Pb2CoSbO6 (Fm-3m)

Pb2CoSbO6 was built from Sr2CoNbO6 (I4/mmm) by replacing Sr by Pb, then replacing Nb by Sb.

How was it computed?
VASP relaxed the cell in r2SCAN, with PBE PAW potentials (O, Co, Sb, Pb_d), a 520 eV cutoff, Gaussian smearing of 0.1 eV. A copy was also relaxed with PBEsol (VASP).

Computing times, on virtual CPUs of a shared AMD EPYC server
Method | k-points | One run
r2SCAN (VASP) | 8×8×8 | not given
r2SCAN (GPAW) | 8×8×8 | 7 min on 8 CPUs
PBEsol (VASP) | 8×8×8 | not given
rSCAN (VASP) | 8×8×8 | not given
mBEEF (VASP) | 8×8×8 | not given
M06-SX (VASP) | 4×4×4 | not given
PBEsol+DMFT (w2dynamics) | 12×12×12 | not given
One run is the wall time to compute the 10-atom cell from scratch, at fixed geometry with those k-points, plus any analysis of its bands, orbitals and charges, which differs between methods. DMFT's k-points and times are for primitive cells, which can have fewer atoms, and one run covers its bands and all the iterations of its loop.

A machine-learned potential finds that this structure, once disturbed, distorts and gains at least 24 meV per atom. r2SCAN tends to overstate a metal's moments. r2SCAN often misses the gap of magnetic compounds like this one. The density of states is a broadened average over interpolated bands, and can be 20% or more from the value at the Fermi level itself. The spins were started parallel, and another order may lie lower.

What does the calculation predict?
Property | Method and value
Formation energy (eV/atom) | r2SCAN gives −1.322, PBEsol gives −1.159
Spin moment per atom (μB) | r2SCAN gives 0.40, PBEsol gives 0.35
Volume per atom (Å³) | r2SCAN gives 12.57, PBEsol gives 12.41
Density of states at E_F (states/eV per atom) | r2SCAN gives 0.52, PBEsol gives 0.63

It has no band gap in r2SCAN, and the states at the Fermi level are mainly Co d. The hybrid HSE06 in the program VASP has no result, as it failed a test of convergence. Dynamical mean-field theory (PBEsol+DMFT in w2dynamics; U = 8.1 eV and J = 0.88 eV on Co d; a static U of 8 eV on O p and 2 eV on Sb p) describes the paramagnet at 600 K. Such results depend on U and J, and a gap is typically 0.6 eV off. The paramagnet is an insulator, whose states are 64% Co d just below the gap and 78% just above. It has a gap of about 3.3 eV and unscreened d moments of up to 3.7 μB.

What is known of its stability?
At 0 K, the machine-learned potential PET-OMat-S finds it unstable, with imaginary vibration at the zone centre (down to 144i cm⁻¹).

Where are the atoms?
The crystal is cubic (Fm-3m). Its primitive cell in JSON:
{"lattice_angstrom": [[-2.8114, 2.8114, 3.9759], [2.8114, -2.8114, 3.9759], [2.8114, 2.8114, -3.9759]], "species": ["O", "O", "O", "O", "O", "O", "Co", "Pb", "Pb", "Sb"], "fractional": [[0.251, 0.251, 0.0], [0.749, 0.749, 0.0], [0.251, 0.251, 0.5021], [0.749, 0.749, 0.4979], [0.251, 0.749, 0.0], [0.749, 0.251, 0.0], [0.0, 0.0, 0.0], [0.75, 0.25, 0.5], [0.25, 0.75, 0.5], [0.5, 0.5, 0.0]]}